Relaxed structures: Sr2NiCuSb2

One point defect at a time was put into Sr2NiCuSb2: Ni vacancy; Sb vacancy (next to 3 Cu). The perfect cell has 24 atoms. Its lattice was held, and the atoms relaxed.

Sr2NiCuSb2 (P-6m2), relaxed in BEEF-vdW (VASP):
{"group": "P-6m2", "cell": {"a": 4.484, "c": 9.193}, "sites": [["Cu", "1d", "1/3", "2/3", 0.5], ["Ni", "1e", "2/3", "1/3", 0], ["Sb", "1c", "1/3", "2/3", 0], ["Sb", "1f", "2/3", "1/3", 0.5], ["Sr", "2g", 0, 0, 0.2449]]}

A neutral Ni vacancy in Sr2NiCuSb2 (P-6m2), 24-atom cell, relaxed in r2SCAN (our DFT code):
{"group": "P-6m2", "cell": {"a": 8.811, "c": 9.191}, "sites": [["Cu", "1f", "2/3", "1/3", 0.5], ["Cu", "3k", 0.1666, 0.3332, 0.5], ["Ni", "3j", 0.5007, 0.0013, 0], ["Sb", "1b", 0, 0, 0.5], ["Sb", "1e", "2/3", "1/3", 0], ["Sb", "3j", 0.1735, 0.3469, 0], ["Sb", "3k", 0.5006, 0.0012, 0.5], ["Sr", "2h", "1/3", "2/3", 0.2477], ["Sr", "6n", 0.3343, 0.1671, 0.2411]]}

A neutral Ni vacancy in Sr2NiCuSb2 (P-6m2), 24-atom cell, relaxed in PBEsol (our DFT code):
{"group": "P-6m2", "cell": {"a": 8.736, "c": 9.041}, "sites": [["Cu", "1d", "1/3", "2/3", 0.5], ["Cu", "3k", 0.3335, 0.1667, 0.5], ["Ni", "3j", 0.1675, 0.335, 0], ["Sb", "1c", "1/3", "2/3", 0], ["Sb", "1f", "2/3", "1/3", 0.5], ["Sb", "3j", 0.3207, 0.1604, 0], ["Sb", "3k", 0.1672, 0.3345, 0.5], ["Sr", "2g", 0, 0, 0.2475], ["Sr", "6n", 0.0013, 0.5007, 0.2412]]}

A neutral Ni vacancy in Sr2NiCuSb2 (P-6m2), 24-atom cell, relaxed in BEEF-vdW (VASP):
{"group": "P-6m2", "cell": {"a": 8.967, "c": 9.193}, "sites": [["Cu", "1d", "1/3", "2/3", 0.5], ["Cu", "3k", 0.3334, 0.1667, 0.5], ["Ni", "3j", 0.1671, 0.3341, 0], ["Sb", "1c", "1/3", "2/3", 0], ["Sb", "1f", "2/3", "1/3", 0.5], ["Sb", "3j", 0.3231, 0.1616, 0], ["Sb", "3k", 0.1671, 0.3342, 0.5], ["Sr", "2g", 0, 0, 0.2448], ["Sr", "6n", 0.0017, 0.5009, 0.2414]]}

A neutral Sb vacancy (next to 3 Cu) in Sr2NiCuSb2 (P-6m2), 24-atom cell, relaxed in r2SCAN (our DFT code):
{"group": "P-6m2", "cell": {"a": 8.811, "c": 9.191}, "sites": [["Cu", "1f", "2/3", "1/3", 0.5], ["Cu", "3k", 0.1732, 0.3464, 0.5], ["Ni", "1a", 0, 0, 0], ["Ni", "3j", 0.5, 0, 0], ["Sb", "1e", "2/3", "1/3", 0], ["Sb", "3j", 0.1662, 0.3323, 0], ["Sb", "3k", 0.5021, 0.0043, 0.5], ["Sr", "2h", "1/3", "2/3", 0.243], ["Sr", "6n", 0.333, 0.1665, 0.247]]}

A neutral Sb vacancy (next to 3 Cu) in Sr2NiCuSb2 (P-6m2), 24-atom cell, relaxed in PBEsol (our DFT code):
{"group": "P-6m2", "cell": {"a": 8.736, "c": 9.041}, "sites": [["Cu", "1f", "2/3", "1/3", 0.5], ["Cu", "3k", 0.1716, 0.3433, 0.5], ["Ni", "1a", 0, 0, 0], ["Ni", "3j", 0.5, 0.0001, 0], ["Sb", "1e", "2/3", "1/3", 0], ["Sb", "3j", 0.1663, 0.3326, 0], ["Sb", "3k", 0.5019, 0.0039, 0.5], ["Sr", "2h", "1/3", "2/3", 0.2439], ["Sr", "6n", 0.3327, 0.1664, 0.2475]]}

A neutral Sb vacancy (next to 3 Cu) in Sr2NiCuSb2 (P-6m2), 24-atom cell, relaxed in BEEF-vdW (VASP):
{"group": "P-6m2", "cell": {"a": 8.967, "c": 9.193}, "sites": [["Cu", "1f", "2/3", "1/3", 0.5], ["Cu", "3k", 0.1688, 0.3376, 0.5], ["Ni", "1a", 0, 0, 0], ["Ni", "3j", 0.0001, 0.5001, 0], ["Sb", "1e", "2/3", "1/3", 0], ["Sb", "3j", 0.1662, 0.3325, 0], ["Sb", "3k", 0.5014, 0.0028, 0.5], ["Sr", "2h", "1/3", "2/3", 0.2435], ["Sr", "6n", 0.3343, 0.1671, 0.246]]}
